Relaxed structures: HgZn4S5

In HgZn4S5, every Zn atom was replaced by Mg or Cd. Each began in the structure of HgZn4S5, and the atoms and the lattice relaxed within its symmetry.

HgCd4S5 (R3m), relaxed in PBEsol (VASP):
{"group": "R3m", "cell": {"a": 4.136, "c": 50.53}, "sites": [["Cd", "3a", 0, 0, 0.0001], ["Cd", "3a", 0, 0, 0.4665], ["Cd", "3a", 0, 0, 0.7333], ["Cd", "3a", 0, 0, 0.8662], ["Hg", "3a", 0, 0, 0.2668], ["S", "3a", 0, 0, 0.0502], ["S", "3a", 0, 0, 0.3172], ["S", "3a", 0, 0, 0.5166], ["S", "3a", 0, 0, 0.7834], ["S", "3a", 0, 0, 0.9162]]}
